Relaxed structures from a DFT study of C on Te's site in GeTe (R3m)

They can include metastable forms and reference structures, such as a clean host or a free molecule. Learned potentials proposed many of the starting structures, and made any amorphous part.

A periodic cell (CGe25Te24, charge -2), relaxed in r2SCAN+rVV10:
50
Lattice="0 0 -10.8076 10.4285 6.0209 -3.6025 0 -12.0418 -3.6025" pbc="T T T"
Te 8.342 -7.219 -16.551
Ge 6.183 -8.469 -14.363
Ge 10.408 -1.177 -14.357
Ge 8.919 -5.11 -14.282
Te 0.006 -9.635 -12.967
Te 2.073 -6.025 -12.978
Te 4.123 -2.375 -13.004
Te 4.114 -9.659 -12.914
Te 6.224 -6.041 -12.87
Te 8.357 -2.405 -12.919
Te 6.263 1.226 -12.942
Ge 4.255 -7.138 -10.965
Ge 6.278 -3.654 -10.854
Ge 2.059 -3.62 -10.862
Ge 8.294 -0.06 -10.912
Ge 4.153 0.026 -10.892
Te 6.295 -8.403 -9.4
Te 10.424 -1.254 -9.403
Te 2.085 -1.195 -9.367
Te 6.246 -1.203 -9.377
Te 2.057 -8.448 -9.286
Te 0.012 -4.772 -9.324
Te 4.166 -4.794 -9.341
Te 8.316 -4.818 -9.335
Te 8.306 2.402 -9.271
Ge 0.025 -9.588 -7.362
Ge 6.375 1.236 -7.364
Ge 2.095 -6.098 -7.309
Ge 6.298 -5.997 -7.281
Ge 8.326 -2.433 -7.261
Ge 10.402 1.242 -7.253
Ge 8.316 4.797 -7.28
Ge 4.125 -9.657 -7.247
Ge 4.189 -2.439 -7.15
Ge 0.043 -1.8 -7.081
Ge 1.66 0.942 -7.074
C 0.064 0.013 -6.355
Te 2.086 -10.83 -5.753
Te 4.189 -7.224 -5.734
Te 2.09 -3.592 -5.718
Te 6.303 -3.624 -5.715
Te 4.141 -0.011 -5.681
Te 8.355 -0.006 -5.744
Te 10.413 3.597 -5.735
Ge 2.137 -1.202 -3.774
Ge 2.095 -8.457 -3.687
Ge 4.101 -4.832 -3.693
Ge 6.203 -1.164 -3.692
Ge 8.385 2.438 -3.681
Ge 10.416 6.013 -3.659

A periodic cell (CGe25Te24), relaxed in r2SCAN+rVV10:
50
Lattice="0 0 -10.8076 10.4285 6.0209 -3.6025 0 -12.0418 -3.6025" pbc="T T T"
Ge 6.383 -8.345 -14.594
Ge 10.41 -1.2 -14.437
Ge 8.47 -5.132 -13.872
Te 0.004 -9.628 -13.037
Te 2.044 -6.01 -12.985
Te 4.193 -2.412 -13.002
Te 6.293 1.234 -13.009
Te 4.095 -9.647 -12.922
Te 6.101 -6.036 -12.886
Te 8.367 -2.371 -12.845
Te 8.392 4.84 -12.821
C 9.554 -6.156 -12.409
Ge 10.249 -4.46 -11.362
Ge 2.299 -10.709 -11.118
Ge 8.429 -7.118 -10.951
Ge 2.115 -3.645 -10.912
Ge 4.097 -0.011 -10.921
Ge 4.13 -7.241 -10.78
Ge 6.225 -3.602 -10.836
Ge 8.35 -0.023 -10.835
Ge 10.265 4.475 -10.104
Te 0.052 -4.781 -9.388
Te 2.085 -1.205 -9.433
Te 6.236 -1.157 -9.361
Te 2.047 -8.457 -9.342
Te 6.18 -8.446 -9.259
Te 4.174 -4.799 -9.327
Te 8.299 -4.806 -9.344
Te 8.358 2.533 -9.308
Ge 8.373 -2.339 -7.304
Ge 2.024 -5.952 -7.227
Ge 6.369 -6.02 -7.202
Ge 4.202 -2.437 -7.239
Ge 6.295 1.209 -7.245
Te 0.009 -7.225 -5.79
Te 4.214 -7.217 -5.829
Te 6.316 -3.56 -5.766
Te 4.174 0.029 -5.778
Te 8.363 0.033 -5.757
Te 10.418 3.62 -5.803
Te 2.086 -3.529 -5.694
Ge 0.015 -4.91 -3.821
Ge 4.272 2.423 -3.771
Ge 2.011 -8.427 -3.697
Ge 4.04 -4.83 -3.724
Ge 6.322 -1.26 -3.715
Ge 2.139 -1.244 -3.605
Ge 8.406 2.475 -3.619
Te 2.048 1.172 -2.169
Ge 0.167 0.053 -0.229

A periodic cell (CGe25Te24, charge -1, atomic moments summing to 0.6 μB), relaxed in r2SCAN+rVV10:
50
Lattice="0 0 -10.8076 10.4285 6.0209 -3.6025 0 -12.0418 -3.6025" pbc="T T T"
Te 10.409 -3.611 -16.616
Te 8.357 -7.214 -16.449
Ge 6.396 -8.337 -14.58
Ge 10.412 -1.191 -14.427
Ge 8.502 -5.106 -13.929
Te 2.05 -6.013 -12.982
Te 4.188 -2.41 -12.968
Te 6.283 1.223 -12.979
Te 4.086 -9.649 -12.886
Te 6.122 -6.041 -12.885
Te 8.36 -2.373 -12.845
C 9.674 -6.082 -12.517
Ge 10.288 -4.421 -11.397
Ge 8.51 -7.063 -11.096
Ge 2.079 -3.649 -10.916
Ge 4.082 -0.02 -10.913
Ge 4.144 -7.254 -10.777
Ge 6.229 -3.624 -10.811
Ge 8.363 -0.024 -10.841
Ge 10.317 4.502 -10.162
Te 0.026 -4.785 -9.356
Te 2.075 -1.214 -9.429
Te 6.237 -1.164 -9.354
Te 2.039 -8.467 -9.33
Te 6.198 -8.435 -9.265
Te 4.151 -4.804 -9.312
Te 8.299 -4.813 -9.345
Te 8.364 2.525 -9.323
Ge 2.28 1.315 -7.49
Ge 8.356 -2.37 -7.318
Ge 2.026 -5.966 -7.207
Ge 6.314 -6.037 -7.226
Ge 4.199 -2.442 -7.232
Ge 6.29 1.226 -7.242
Te -0.001 -7.23 -5.762
Te 4.177 -7.219 -5.783
Te 4.167 0.025 -5.779
Te 8.351 0.013 -5.755
Te 10.424 3.62 -5.788
Te 6.29 -3.578 -5.745
Te 2.083 -3.532 -5.687
Ge 0.007 -4.901 -3.797
Ge 4.304 2.448 -3.783
Ge 1.995 -8.449 -3.686
Ge 4.065 -4.82 -3.731
Ge 6.311 -1.25 -3.708
Ge 2.128 -1.259 -3.576
Ge 8.37 2.444 -3.615
Te 2.05 1.18 -2.155
Ge 0.162 0.065 -0.234

A periodic cell (CGe25Te24), relaxed in r2SCAN+rVV10:
50
Lattice="0 0 -10.8076 10.4285 6.0209 -3.6025 0 -12.0418 -3.6025" pbc="T T T"
Ge 8.407 2.412 -14.412
Ge 8.615 -4.865 -14.274
C 10.318 -5.537 -13.34
Te 0.077 -9.629 -13.003
Te 2.18 -6.001 -12.955
Te 4.24 -2.383 -12.991
Te 6.412 -6.016 -12.857
Te 8.44 -2.305 -12.933
Te 6.356 1.222 -12.903
Te 8.474 4.828 -12.86
Ge 10.376 -4.228 -11.659
Ge 0.036 -7.177 -10.861
Ge 4.208 -7.243 -10.889
Ge 2.101 -3.618 -10.862
Ge 4.095 0.045 -10.898
Ge 1.562 -10.84 -10.775
Ge 6.305 -3.729 -10.782
Ge 6.257 3.595 -10.822
Ge 8.38 -0.025 -10.744
Te 8.475 -4.862 -9.464
Te 2.134 -8.39 -9.295
Te 0.111 -4.813 -9.348
Te 4.267 -4.839 -9.273
Te 2.103 -1.19 -9.311
Te 6.334 -1.204 -9.291
Te 4.222 2.424 -9.307
Te 8.441 2.49 -9.28
Ge 6.332 -6.05 -7.294
Ge 8.302 -2.394 -7.311
Ge 6.287 1.166 -7.309
Ge 2.084 -6.035 -7.198
Ge 4.217 -2.455 -7.19
Ge 8.312 4.715 -7.22
Ge 0.023 -1.451 -6.748
Te 8.421 -0.001 -5.762
Te 0.102 -7.217 -5.714
Te 4.312 -7.23 -5.747
Te 6.342 -3.564 -5.728
Te 4.212 0.038 -5.748
Te 6.332 3.612 -5.716
Te 2.228 -3.591 -5.62
Ge 0.002 -4.912 -3.786
Ge 6.163 -1.165 -3.808
Ge 2.088 -8.462 -3.665
Ge 4.15 -4.831 -3.694
Ge 2.11 -1.28 -3.567
Ge 4.189 2.338 -3.608
Te 0.094 -2.459 -2.059
Te 2.184 1.213 -2.116
Ge 0.022 -0.089 -0.078

A periodic cell (CGe25Te24, charge -1, atomic moments summing to 0.6 μB), relaxed in r2SCAN+rVV10:
50
Lattice="0 0 -10.8076 10.4285 6.0209 -3.6025 0 -12.0418 -3.6025" pbc="T T T"
Ge 10.41 -1.182 -14.434
Ge 8.642 -4.92 -14.313
C 10.332 -5.64 -13.375
Te 0.019 -9.641 -12.995
Te 2.117 -6.018 -12.96
Te 4.19 -2.417 -12.964
Te 4.162 -9.636 -12.914
Te 6.336 -6.029 -12.863
Te 8.399 -2.374 -12.92
Te 6.296 1.198 -12.905
Te 8.392 4.807 -12.892
Ge 10.376 -4.324 -11.715
Ge 4.16 -7.256 -10.891
Ge 2.042 -3.646 -10.854
Ge 4.055 0.025 -10.895
Ge 1.572 -10.91 -10.787
Ge 6.255 -3.734 -10.783
Ge 8.332 -0.029 -10.753
Ge 6.207 3.579 -10.803
Ge 10.413 4.481 -10.435
Te 8.389 -4.868 -9.398
Te 2.066 -8.421 -9.28
Te 4.197 -4.85 -9.292
Te 0.043 -4.812 -9.322
Te 2.059 -1.207 -9.312
Te 6.27 -1.215 -9.297
Te 8.368 2.47 -9.265
Ge 10.377 1.085 -7.387
Ge 6.31 -6.051 -7.314
Ge 8.259 -2.433 -7.309
Ge 6.239 1.14 -7.298
Ge 2.031 -6.051 -7.173
Ge 4.172 -2.461 -7.185
Ge 8.256 4.718 -7.204
Te 8.355 -0.027 -5.759
Te 0.027 -7.232 -5.699
Te 4.24 -7.238 -5.736
Te 6.292 -3.604 -5.72
Te 4.156 0.007 -5.727
Te 6.265 3.594 -5.715
Te 2.138 -3.572 -5.64
Ge 6.147 -1.207 -3.775
Ge 2.059 -8.474 -3.677
Ge 4.108 -4.849 -3.696
Ge 10.395 5.93 -3.692
Ge 2.078 -1.293 -3.555
Ge 4.138 2.327 -3.598
Ge 8.357 2.382 -3.619
Te 0.03 -2.46 -2.06
Te 2.125 1.188 -2.103

A periodic cell (CGe25Te24, charge -1, atomic moments summing to 0.6 μB), relaxed in r2SCAN+rVV10:
50
Lattice="0 0 -10.8076 10.4285 6.0209 -3.6025 0 -12.0418 -3.6025" pbc="T T T"
Te 10.402 -3.611 -16.569
Ge 6.266 -1.425 -14.474
Ge 9.095 -5.31 -13.676
Te 6.269 1.193 -12.973
Te 8.29 4.784 -12.965
Te 4.114 -9.648 -12.899
Te 6.326 -6.061 -12.898
Te 2.11 -6.027 -12.93
Te 8.447 -2.48 -12.914
Te 4.204 -2.401 -12.946
C 9.998 -5.902 -12.005
Ge 6.427 3.612 -11.083
Ge 0.002 -7.386 -10.952
Ge 8.571 -7.006 -10.983
Ge 10.229 -4.105 -10.953
Ge 2.08 -3.694 -10.962
Ge 6.116 -3.639 -11.013
Ge 4.147 -0.098 -10.973
Ge 4.148 -7.281 -10.883
Ge 8.329 -0.07 -10.875
Te 2.058 -8.495 -9.365
Te 4.149 -4.8 -9.38
Te 2.095 -1.2 -9.407
Te 8.416 2.447 -9.382
Te 0.027 -4.789 -9.33
Te 6.255 -1.184 -9.341
Te 10.426 -1.182 -9.322
Te 6.186 -8.456 -9.233
Te 8.21 -4.806 -9.187
Ge 2.329 1.23 -7.565
Ge 0.016 -2.645 -7.453
Ge 10.417 1.063 -7.377
Ge 6.193 -6.152 -7.323
Ge 2.019 -6.106 -7.279
Ge 4.22 -2.487 -7.305
Ge 8.295 -2.452 -7.292
Ge 6.231 1.122 -7.289
Te 2.098 -3.606 -5.794
Te 4.201 -0.015 -5.775
Te 8.363 0.008 -5.782
Te 4.156 -7.245 -5.716
Te 6.269 -3.629 -5.738
Te 10.403 3.625 -5.746
Ge 1.26 -0.856 -4.204
Ge 1.963 -8.54 -3.767
Ge 4.257 2.407 -3.782
Ge 8.309 2.436 -3.759
Ge 4.195 -4.881 -3.639
Te 2.054 1.18 -2.099
Ge 0.088 -0.028 -0.256

A periodic cell (CGe25Te24, charge -2), relaxed in r2SCAN+rVV10:
50
Lattice="0 0 -10.8076 10.4285 6.0209 -3.6025 0 -12.0418 -3.6025" pbc="T T T"
Ge 2.115 -8.493 -14.442
Ge 8.647 -5.128 -14.353
Ge 10.422 -1.202 -14.388
Te 2.137 -6.033 -12.956
Te 8.345 4.799 -12.986
Te 0.031 -9.657 -12.923
Te 6.324 -6.067 -12.879
Te 8.396 -2.455 -12.925
Te 4.209 -2.409 -12.946
Te 6.294 1.199 -12.935
Ge 2.031 -3.605 -10.887
Ge 8.352 -0.006 -10.889
Ge 4.155 -7.286 -10.755
Ge 6.312 -3.645 -10.806
Ge 4.146 0.032 -10.842
Ge 6.223 3.576 -10.803
Ge 10.322 4.004 -10.747
C 10.189 5.866 -9.821
Te 2.061 -8.485 -9.271
Te 0.017 -4.798 -9.329
Te 4.186 -4.811 -9.314
Te 8.387 -4.804 -9.335
Te 2.095 -1.196 -9.323
Te 6.291 -1.19 -9.349
Te 4.163 2.383 -9.28
Te 8.351 2.459 -9.274
Ge 9.127 5.257 -8.148
Ge 2.104 -6.035 -7.299
Ge 6.257 -6.029 -7.273
Ge 8.338 -2.476 -7.285
Ge 0.008 -9.576 -7.183
Ge 4.183 -2.444 -7.183
Ge 6.209 1.193 -7.152
Ge 1.432 0.808 -6.965
Te 0.037 -7.224 -5.735
Te 4.2 -7.219 -5.734
Te 2.088 -3.578 -5.715
Te 6.3 -3.631 -5.725
Te 4.128 -0.029 -5.668
Te 8.366 -0.019 -5.708
Te 6.274 3.604 -5.679
Ge 4.324 2.479 -3.807
Ge 4.183 -4.833 -3.69
Ge 6.266 -1.208 -3.694
Ge 8.345 2.389 -3.671
Ge 0.014 -4.785 -3.598
Ge 2.151 -1.255 -3.579
Te 0.045 -2.406 -2.128
Te 2.118 1.2 -2.091
Ge 0.065 0.021 -0.12

A periodic cell (CGe25Te24, charge -2), relaxed in r2SCAN+rVV10:
50
Lattice="0 0 -10.8076 10.4285 6.0209 -3.6025 0 -12.0418 -3.6025" pbc="T T T"
Te 8.341 -7.224 -16.51
Te 10.421 -3.662 -16.527
Ge 10.385 -1.217 -14.36
Ge 4.136 -4.837 -14.35
Ge 6.142 -1.261 -14.341
Ge 9.107 -5.203 -14.163
Te 2.076 -6.062 -12.907
Te 8.39 -2.471 -12.855
Te 4.139 -2.446 -12.863
Te 6.228 1.188 -12.896
Te 6.287 -6.088 -12.839
Ge 6.144 -3.625 -10.967
Ge 4.235 0.053 -10.976
Ge 4.174 -7.184 -10.929
Ge 2.018 -3.673 -10.876
Ge 8.286 -0.042 -10.885
Ge 8.248 -7.263 -10.771
Ge 10.393 -3.54 -10.81
Ge 6.213 3.568 -10.786
Te 2.104 -1.224 -9.399
Te 6.263 -1.232 -9.355
Te 2.057 -8.495 -9.295
Te 0.004 -4.835 -9.298
Te 4.156 -4.838 -9.327
Te 8.312 -4.828 -9.276
Te 10.424 -1.2 -9.334
Te 4.164 2.373 -9.334
Te 8.342 2.388 -9.254
Ge 6.373 1.258 -7.402
Ge 2.055 -6.063 -7.321
Ge 6.257 -5.991 -7.256
Ge 10.358 -6.038 -7.29
Ge 0.22 -1.933 -7.283
Ge 1.837 0.971 -7.251
Ge 4.077 -9.657 -7.167
Ge 4.18 -2.451 -7.183
Ge 8.285 -2.45 -7.242
Ge 10.332 1.21 -7.151
C 0.346 -0.119 -6.315
Te 2.066 -10.841 -5.688
Te 4.174 -7.228 -5.69
Te 2.103 -3.577 -5.699
Te 6.286 -3.633 -5.694
Te 4.111 -0.056 -5.653
Te 8.311 -0.026 -5.695
Te 6.253 3.594 -5.724
Te 10.385 3.574 -5.637
Ge 1.446 -0.744 -4.663
Ge 8.454 2.497 -3.757
Ge 2.082 -8.535 -3.731

A periodic cell (CGe50Te49, charge -2), relaxed in r2SCAN+rVV10:
100
Lattice="10.4285 -6.0209 -7.205 0 12.0418 -7.205 10.4285 6.0209 7.205" pbc="T T T"
Ge 8.706 6.851 -10.801
Ge 10.367 3.97 -10.746
Ge 11.864 6.794 -10.556
C 10.206 5.83 -9.806
Te 10.453 -1.099 -9.392
Te 8.345 2.53 -9.357
Te 12.497 2.556 -9.359
Te 6.288 6.056 -9.361
Te 4.216 9.703 -9.397
Te 8.4 9.653 -9.362
Te 16.685 9.691 -9.384
Te 14.568 6.084 -9.348
Te 12.498 9.661 -9.34
Ge 9.102 5.233 -8.168
Ge 14.632 8.368 -7.254
Ge 6.317 1.249 -7.197
Ge 10.465 1.22 -7.25
Ge 4.284 4.771 -7.203
Ge 12.598 4.77 -7.231
Ge 6.313 8.387 -7.248
Ge 10.476 8.444 -7.179
Te 10.441 3.748 -5.894
Te 8.382 0.082 -5.768
Te 12.531 0.07 -5.789
Te 14.627 3.684 -5.767
Te 4.21 7.303 -5.773
Te 8.384 7.308 -5.796
Te 16.713 7.289 -5.791
Te 2.09 10.894 -5.757
Te 6.275 10.909 -5.792
Te 10.461 10.884 -5.828
Te 14.623 10.913 -5.803
Te 18.788 10.872 -5.836
Te 10.46 -3.574 -5.72
Te 6.329 3.704 -5.721
Te 12.572 7.313 -5.724
Ge 4.297 2.432 -3.773
Ge 8.369 2.389 -3.677
Ge 12.516 2.399 -3.709
Ge 6.277 5.94 -3.666
Ge 10.456 5.974 -3.683
Ge 14.626 5.986 -3.65
Ge 18.828 6.02 -3.677
Ge 8.361 9.538 -3.7
Ge 14.676 13.213 -3.672
Ge 6.339 -1.268 -3.635
Ge 14.572 -1.272 -3.619
Ge 10.46 -1.244 -3.6
Ge 16.74 2.399 -3.643
Ge 2.108 6.039 -3.639
Ge 4.184 9.625 -3.59
Ge 12.548 9.591 -3.64
Ge 16.681 9.599 -3.614
Ge 6.229 13.17 -3.622
Ge 10.481 13.231 -3.631
Te 2.133 1.278 -2.191
Te 6.292 1.283 -2.196
Te 10.459 1.293 -2.177
Te 14.604 1.301 -2.201
Te 18.795 1.275 -2.17
Te 4.18 4.89 -2.167
Te 8.364 4.889 -2.181
Te 12.538 4.893 -2.186
Te 16.743 4.91 -2.182
Te 6.28 8.495 -2.174
Te 10.449 8.478 -2.199
Te 14.603 8.487 -2.154
Te 8.37 12.098 -2.197
Te 12.561 12.126 -2.186
Te 10.451 15.726 -2.197
Ge 8.357 -0.097 -0.118
Ge 12.56 -0.088 -0.141
Ge 16.707 -0.029 -0.067
Ge 2.107 3.526 -0.051
Ge 14.642 3.57 -0.07
Ge 4.176 7.191 -0.071
Ge 6.237 10.829 -0.114
Ge 8.378 14.364 -0.091
Ge 12.56 14.401 -0.053
Ge 4.171 -0.018 -0.027
Ge 6.253 3.563 -0.042
Ge 10.443 3.557 -0.039
Ge 18.797 3.55 -0.033
Ge 8.35 7.204 -0.031
Ge 12.535 7.211 -0.015
Ge 10.453 10.84 -0.04
Te 8.351 2.462 1.425
Te 12.552 2.467 1.408
Te 16.715 2.468 1.424
Te 6.259 6.097 1.427
Te 10.435 6.096 1.45
Te 14.624 6.101 1.435
Te 8.341 9.727 1.416
Te 12.532 9.727 1.445
Te 10.456 13.321 1.4
Te 4.161 2.457 1.457
Ge 8.354 4.762 3.53
Ge 12.569 4.789 3.53
Ge 10.486 8.405 3.559
Ge 10.481 5.988 7.131

A periodic cell (CGe50Te49, charge -2), relaxed in r2SCAN+rVV10:
100
Lattice="10.4285 -6.0209 -7.205 0 12.0418 -7.205 10.4285 6.0209 7.205" pbc="T T T"
Ge 10.358 4.032 -10.768
Ge 8.695 6.903 -10.777
Ge 11.861 6.834 -10.538
C 10.205 5.862 -9.793
Te 10.459 -1.17 -9.396
Te 12.508 2.493 -9.378
Te 6.313 5.988 -9.36
Te 14.561 6.022 -9.362
Te 4.217 9.647 -9.399
Te 8.402 9.585 -9.364
Te 16.68 9.643 -9.382
Te 8.337 2.478 -9.349
Te 12.488 9.6 -9.349
Ge 9.11 5.235 -8.161
Ge 14.615 8.446 -7.252
Ge 8.367 -2.387 -7.227
Ge 6.309 1.295 -7.201
Ge 10.472 1.255 -7.246
Ge 4.278 4.815 -7.205
Ge 12.598 4.808 -7.222
Ge 2.119 8.445 -7.241
Ge 6.322 8.447 -7.232
Ge 10.462 8.488 -7.221
Te 10.463 3.664 -5.863
Te 10.459 -3.605 -5.751
Te 8.375 0.022 -5.777
Te 12.539 0.007 -5.789
Te 14.623 3.634 -5.787
Te 6.332 3.659 -5.759
Te 4.204 7.243 -5.776
Te 8.395 7.237 -5.838
Te 16.719 7.24 -5.811
Te 10.459 10.844 -5.797
Te 2.094 10.87 -5.755
Te 6.273 10.862 -5.792
Te 14.624 10.86 -5.803
Te 18.785 10.855 -5.836
Te 12.565 7.245 -5.749
Ge 4.305 2.494 -3.786
Ge 8.365 2.446 -3.667
Ge 12.498 2.463 -3.701
Ge 6.3 6.032 -3.659
Ge 10.45 6.026 -3.672
Ge 18.828 6.075 -3.655
Ge 8.374 9.561 -3.729
Ge 14.679 13.275 -3.659
Ge 6.348 -1.216 -3.622
Ge 10.45 -1.203 -3.576
Ge 14.552 -1.216 -3.61
Ge 16.737 2.437 -3.636
Ge 14.622 6.043 -3.644
Ge 2.119 6.1 -3.63
Ge 12.551 9.644 -3.646
Ge 16.689 9.638 -3.627
Ge 4.19 9.67 -3.598
Ge 6.235 13.241 -3.612
Ge 10.471 13.281 -3.637
Te 2.129 1.229 -2.21
Te 6.295 1.225 -2.205
Te 10.447 1.24 -2.175
Te 14.603 1.236 -2.205
Te 18.798 1.217 -2.179
Te 4.2 4.846 -2.203
Te 8.37 4.837 -2.181
Te 12.532 4.839 -2.192
Te 16.732 4.846 -2.182
Te 6.291 8.436 -2.182
Te 10.456 8.431 -2.206
Te 14.612 8.433 -2.16
Te 8.371 12.038 -2.207
Te 12.556 12.072 -2.185
Te 10.455 15.678 -2.185
Ge 8.36 -0.032 -0.09
Ge 12.552 -0.039 -0.119
Ge 16.699 0.049 -0.065
Ge 4.156 7.247 -0.075
Ge 6.244 10.892 -0.115
Ge 10.454 10.881 -0.058
Ge 8.382 14.428 -0.094
Ge 4.17 0.04 -0.033
Ge 2.119 3.6 -0.031
Ge 6.25 3.607 -0.026
Ge 10.444 3.603 -0.012
Ge 14.642 3.619 -0.044
Ge 8.341 7.242 -0.02
Ge 12.548 7.242 -0.011
Te 8.344 2.4 1.428
Te 12.549 2.398 1.415
Te 16.714 2.425 1.43
Te 6.251 6.033 1.428
Te 10.441 6.031 1.444
Te 14.624 6.031 1.436
Te 8.348 9.675 1.408
Te 12.534 9.66 1.429
Te 10.453 13.275 1.407
Te 4.173 2.411 1.452
Ge 12.566 4.85 3.543
Ge 8.352 4.828 3.556
Ge 10.478 8.454 3.553
Ge 10.479 6.062 7.125

A periodic cell (CGe25Te24, charge -2), relaxed in r2SCAN+rVV10:
50
Lattice="0 0 -10.8076 10.4285 6.0209 -3.6025 0 -12.0418 -3.6025" pbc="T T T"
Te 8.393 -7.183 -16.59
Ge 8.166 -4.772 -14.657
Ge 6.166 -8.476 -14.554
Ge 10.383 -1.324 -14.587
Te 0.061 -9.55 -12.998
Te 6.356 -5.97 -12.993
Te 8.442 -2.406 -12.964
Te 6.32 1.228 -12.962
Te 4.199 -9.605 -12.939
Te 2.147 -5.971 -12.95
Te 4.245 -2.381 -12.92
Ge 8.923 -6.883 -11.302
Ge 10.371 3.451 -11.059
Ge 6.16 -3.612 -10.994
Ge 2.052 -3.546 -10.951
Ge 4.151 -0.041 -11
Ge 4.053 -7.334 -10.883
Ge 8.306 -0.022 -10.916
Ge 0.938 -11.492 -10.151
Te 4.235 -4.775 -9.364
Te 2.181 -1.178 -9.401
Te 8.426 2.49 -9.391
Te 2.068 -8.444 -9.321
Te 6.261 -8.415 -9.298
Te 8.378 -4.804 -9.303
Te 0.047 -4.714 -9.321
Te 6.321 -1.16 -9.346
C 0.159 -11.944 -8.447
Ge 0.021 -10.063 -7.447
Ge 4.242 -9.587 -7.411
Ge 1.99 -6.091 -7.361
Ge 6.214 -6.108 -7.432
Ge 10.356 -6.056 -7.421
Ge 8.377 -2.455 -7.352
Ge 4.04 -2.381 -7.381
Ge 10.381 1.131 -7.391
Ge 6.099 1.163 -7.286
Te 4.212 -7.165 -5.758
Te 2.122 -3.51 -5.759
Te 8.397 0.058 -5.766
Te 0.055 -7.157 -5.715
Te 6.359 -3.601 -5.715
Te 4.143 0.008 -5.717
Te 2.204 -10.758 -5.649
Ge 2.037 -8.415 -3.788
Ge 6.138 -1.245 -3.76
Ge 1.716 -0.958 -3.846
Ge 8.238 2.426 -3.828
Ge 4.125 -4.831 -3.717
Te 0.021 -2.366 -2.098

A periodic cell (CGe25Te24, charge -2), relaxed in r2SCAN+rVV10:
50
Lattice="0 0 -10.8076 10.4285 6.0209 -3.6025 0 -12.0418 -3.6025" pbc="T T T"
Ge 8.236 -4.714 -14.593
Ge 6.216 -8.434 -14.503
Ge 10.395 -1.109 -14.457
Te 0.065 -9.594 -13.028
Te 4.194 -9.615 -12.951
Te 2.143 -6.033 -12.951
Te 6.384 -5.983 -13.005
Te 8.368 -2.375 -12.97
Te 6.295 1.228 -12.954
Te 8.406 4.851 -12.996
Te 4.197 -2.413 -12.94
Ge 6.204 -3.537 -10.964
Ge 2.059 -3.527 -10.888
Ge 4.142 0.036 -10.892
Ge 8.326 0.104 -10.901
Ge 4.094 -7.257 -10.807
Ge 10.421 -3.515 -10.816
Te 4.216 -4.782 -9.371
Te 8.415 -4.775 -9.379
Te 6.294 -1.161 -9.387
Te 2.087 -8.447 -9.316
Te 0.025 -4.772 -9.342
Te 2.129 -1.174 -9.318
Te 8.355 2.447 -9.231
Ge 9.043 5.183 -7.855
Ge 4.256 -9.538 -7.4
Ge 2.071 -6.026 -7.413
Ge 10.422 -5.94 -7.37
Ge 6.309 -6.038 -7.306
Ge 4.112 -2.358 -7.292
Ge 8.399 -2.429 -7.313
Ge 10.371 1.246 -7.211
Ge 6.187 1.276 -7.241
Ge 0.078 -2.066 -6.792
Ge 1.328 0.722 -6.64
Te 0.058 -7.176 -5.785
Te 4.238 -7.214 -5.773
Te 2.209 -3.656 -5.734
Te 6.388 -3.624 -5.705
Te 4.106 -0.02 -5.716
Te 8.368 0.013 -5.735
Te 6.275 3.619 -5.711
Te 10.427 3.619 -5.734
C 0.301 -0.502 -5.416
Ge 1.782 -1.089 -3.985
Ge 8.286 2.488 -3.757
Ge 2.095 -8.405 -3.749
Ge 6.15 -1.186 -3.667
Ge 4.16 -4.777 -3.643
Te 2.109 1.213 -2.208

A periodic cell (CGe25Te24, charge -1, net moment 1 μB), relaxed in HSE06:
50
Lattice="0 0 -10.8076 10.4285 6.0209 -3.6025 0 -12.0418 -3.6025" pbc="T T T"
Te 10.4 -3.61 -16.627
Te 8.337 -7.217 -16.45
Ge 6.434 -8.314 -14.575
Ge 10.416 -1.191 -14.428
Ge 8.355 2.437 -14.406
Ge 8.488 -5.111 -13.907
Te 2.058 -6.019 -12.994
Te 4.195 -2.413 -12.98
Te 6.274 1.22 -13.003
Te 4.082 -9.66 -12.885
Te 6.115 -6.043 -12.891
Te 8.369 -2.363 -12.847
C 9.654 -6.087 -12.483
Ge 10.265 -4.438 -11.392
Ge 2.303 -10.71 -11.073
Ge 8.505 -7.061 -11.086
Ge 2.072 -3.645 -10.906
Ge 4.07 -0.027 -10.903
Ge 4.142 -7.257 -10.768
Ge 6.229 -3.612 -10.811
Ge 8.374 -0.035 -10.842
Ge 10.302 4.514 -10.144
Te 0.025 -4.804 -9.377
Te 8.309 -4.812 -9.361
Te 2.078 -1.217 -9.431
Te 6.24 -1.157 -9.372
Te 2.051 -8.452 -9.344
Te 6.192 -8.437 -9.268
Te 4.156 -4.808 -9.334
Te 8.382 2.539 -9.331
Ge 8.338 -2.366 -7.3
Ge 2.021 -5.958 -7.203
Ge 6.293 -6.039 -7.206
Ge 4.207 -2.451 -7.226
Ge 6.291 1.223 -7.23
Te 0.006 -7.224 -5.761
Te 4.174 -7.216 -5.799
Te 6.287 -3.581 -5.752
Te 4.197 0.025 -5.792
Te 8.359 0.013 -5.768
Te 10.419 3.622 -5.808
Te 2.101 -3.543 -5.688
Ge 0.012 -4.908 -3.782
Ge 4.314 2.46 -3.799
Ge 1.986 -8.461 -3.664
Ge 4.052 -4.81 -3.739
Ge 6.315 -1.254 -3.691
Ge 2.123 -1.26 -3.568
Te 2.039 1.174 -2.165
Ge 0.184 0.071 -0.242
